Relaxed structures: Hf2SnS5Se

In a sheet of Hf2SnS5Se, one Hf atom in 6 (next to 6 S) was replaced by V, Zr or In. All runs used one cell of 27 atoms, in which the atoms and the in-plane lattice relaxed.

A sheet of Hf2SnS5Se, relaxed in r2SCAN:
27
Lattice="-2.0765 10.8343 0 -8.3917 -7.2245 0 0 0 16.2245" pbc="T T F"
Se -2.126 -0.407 6.509
Se -2.818 3.204 6.509
Se -3.51 6.815 6.509
S -7.613 -5.203 6.786
S -4.975 -2.826 6.836
S -8.305 -1.592 6.786
S -5.667 0.786 6.836
S -8.997 2.02 6.786
S -6.359 4.397 6.836
Hf -2.851 -2.418 8.111
Hf -3.543 1.193 8.111
Hf -4.235 4.804 8.111
Sn -0.002 0 8.15
Sn -0.694 3.611 8.15
Sn -1.386 7.223 8.15
Hf -6.266 -1.201 8.351
Hf -6.958 2.411 8.351
Hf -7.65 6.022 8.351
S -4.108 -0.787 9.607
S -1.414 1.601 9.57
S -4.8 2.824 9.607
S -2.106 5.213 9.57
S -5.493 6.435 9.607
S -2.798 8.824 9.57
S -6.982 -3.21 9.714
S -7.674 0.401 9.714
S -8.366 4.013 9.714

V substituting for Hf (next to 6 S) in a sheet of Hf2SnS5Se, 1 in 6, spin-polarized, relaxed in r2SCAN:
27
Lattice="-2.0586 10.7409 0 -8.3382 -7.1658 0 0 0 16.2245" pbc="T T F"
Se -2.116 -0.406 6.514
Se -2.795 3.175 6.504
Se -3.481 6.758 6.504
S -7.568 -5.16 6.773
S -8.94 1.996 6.773
S -6.308 4.359 6.809
S -4.999 -2.724 6.859
S -8.133 -1.559 6.871
S -5.651 0.682 6.859
Hf -2.874 -2.39 8.116
Hf -3.554 1.158 8.116
Sn -0.69 3.594 8.146
Hf -4.196 4.763 8.116
Sn -1.371 7.147 8.146
Sn -10.393 3.576 8.172
Hf -5.541 -4.746 8.306
Hf -6.903 2.361 8.306
V -6.23 -1.194 8.414
S -4.162 -0.798 9.588
S -1.401 1.6 9.579
S -4.785 2.793 9.61
S -2.099 5.165 9.598
S -5.472 6.377 9.61
S -2.769 8.737 9.579
S -6.895 -3.063 9.666
S -7.539 0.296 9.666
S -8.295 3.978 9.703

V substituting for Hf (next to 6 S) in a sheet of Hf2SnS5Se, 1 in 6, spin-polarized, relaxed in PBEsol:
27
Lattice="-2.0324 10.6042 0 -8.2431 -7.0768 0 0 0 16.2245" pbc="T T F"
Se -2.112 -0.405 6.48
Se -2.787 3.138 6.491
Se -3.462 6.659 6.491
S -7.459 -5.093 6.751
S -4.964 -2.679 6.848
S -5.603 0.654 6.848
S -8.814 1.974 6.751
S -6.233 4.302 6.808
S -7.992 -1.532 6.896
Sn -8.242 -7.077 8.146
Hf -2.853 -2.36 8.103
Hf -3.523 1.138 8.103
Sn -0.692 3.548 8.144
Sn -1.363 7.052 8.144
Hf -4.151 4.701 8.151
Hf -5.472 -4.693 8.314
Hf -6.82 2.337 8.314
V -6.099 -1.169 8.428
S -4.108 -0.787 9.617
S -1.406 1.565 9.576
S -4.721 2.738 9.629
S -2.1 5.094 9.631
S -5.407 6.314 9.629
S -2.76 8.63 9.576
S -6.792 -3.009 9.657
S -7.423 0.284 9.657
S -8.193 3.927 9.718

Zr substituting for Hf (next to 6 S) in a sheet of Hf2SnS5Se, 1 in 6, relaxed in r2SCAN:
27
Lattice="-2.0789 10.8466 0 -8.4014 -7.2328 0 0 0 16.2245" pbc="T T F"
Se -2.127 -0.408 6.504
Se -2.826 3.21 6.503
Se -3.518 6.819 6.503
S -7.621 -5.209 6.783
S -4.979 -2.834 6.844
S -8.322 -1.595 6.787
S -5.674 0.792 6.844
S -9.007 2.022 6.783
S -6.364 4.403 6.837
Hf -2.851 -2.424 8.1
Sn 0 0 8.147
Hf -3.546 1.198 8.1
Sn -0.7 3.613 8.139
Hf -4.24 4.81 8.117
Sn -1.394 7.23 8.139
Hf -6.964 2.417 8.348
Hf -7.656 6.026 8.348
Zr -6.273 -1.202 8.402
S -4.078 -0.782 9.612
S -1.415 1.606 9.562
S -4.804 2.827 9.605
S -2.107 5.219 9.565
S -5.498 6.444 9.605
S -2.8 8.831 9.562
S -6.999 -3.245 9.727
S -7.703 0.427 9.727
S -8.377 4.017 9.71

Zr substituting for Hf (next to 6 S) in a sheet of Hf2SnS5Se, 1 in 6, relaxed in PBEsol:
27
Lattice="-2.055 10.7221 0 -8.3067 -7.1501 0 0 0 16.2245" pbc="T T F"
Se -2.107 -0.404 6.456
Se -2.801 3.173 6.455
Se -3.484 6.738 6.455
S -7.502 -5.145 6.79
S -8.188 -1.569 6.798
S -8.873 2.006 6.79
S -6.33 4.345 6.846
S -4.967 -2.803 6.857
S -5.652 0.768 6.857
Hf -2.83 -2.398 8.049
Hf -3.516 1.182 8.049
Sn -0.004 -0.001 8.144
Sn -0.698 3.572 8.13
Hf -4.203 4.752 8.07
Sn -1.383 7.145 8.13
Hf -6.873 2.39 8.402
Hf -7.557 5.96 8.402
Zr -6.187 -1.186 8.467
S -3.987 -0.764 9.602
S -1.427 1.584 9.555
S -4.709 2.801 9.597
S -2.109 5.154 9.558
S -5.394 6.379 9.597
S -2.795 8.723 9.555
S -6.92 -3.21 9.771
S -7.617 0.423 9.771
S -8.281 3.971 9.754

In substituting for Hf (next to 6 S) in a sheet of Hf2SnS5Se, 1 in 6, relaxed in r2SCAN:
27
Lattice="-2.0564 10.7294 0 -8.4681 -7.1848 0 0 0 16.2245" pbc="T T F"
Se -2.134 -0.409 6.518
Se -2.806 3.189 6.564
Se -3.484 6.729 6.564
S -7.687 -5.184 6.713
S -9.059 1.974 6.713
S -4.895 -2.854 6.766
S -8.437 -1.617 6.756
S -5.603 0.842 6.766
S -6.289 4.356 6.818
Sn -10.504 3.548 8.117
Hf -5.667 -4.785 8.227
Sn -9.113 -3.594 8.192
Hf -2.93 -2.405 8.215
Sn -9.796 -0.03 8.192
Hf -3.612 1.151 8.215
Hf -7.034 2.35 8.227
In -6.362 -1.219 8.27
Hf -4.259 4.745 8.263
S -1.402 1.579 9.559
S -8.398 3.952 9.644
S -2.125 5.155 9.63
S -2.775 8.744 9.559
S -7.054 -3.266 9.702
S -4.096 -0.785 9.691
S -7.762 0.427 9.702
S -4.89 2.758 9.66
S -5.581 6.359 9.66

In substituting for Hf (next to 6 S) in a sheet of Hf2SnS5Se, 1 in 6, relaxed in PBEsol:
27
Lattice="-2.0319 10.6013 0 -8.3842 -7.1023 0 0 0 16.2245" pbc="T T F"
Se -2.132 -0.409 6.492
Se -2.78 3.155 6.556
Se -3.448 6.642 6.556
S -7.597 -5.116 6.7
S -4.854 -2.831 6.745
S -5.557 0.835 6.745
S -8.95 1.945 6.7
S -8.338 -1.598 6.761
S -6.222 4.303 6.809
Sn -10.406 3.501 8.098
Hf -5.605 -4.736 8.233
Sn -9.02 -3.556 8.206
Hf -2.913 -2.382 8.194
Sn -9.696 -0.031 8.206
Hf -3.587 1.136 8.194
Hf -6.959 2.328 8.233
In -6.28 -1.204 8.291
Hf -4.218 4.687 8.262
S -1.403 1.55 9.563
S -2.762 8.643 9.563
S -6.969 -3.237 9.727
S -4.032 -0.773 9.702
S -7.672 0.431 9.727
S -4.836 2.717 9.664
S -8.305 3.904 9.658
S -2.117 5.09 9.653
S -5.52 6.289 9.664
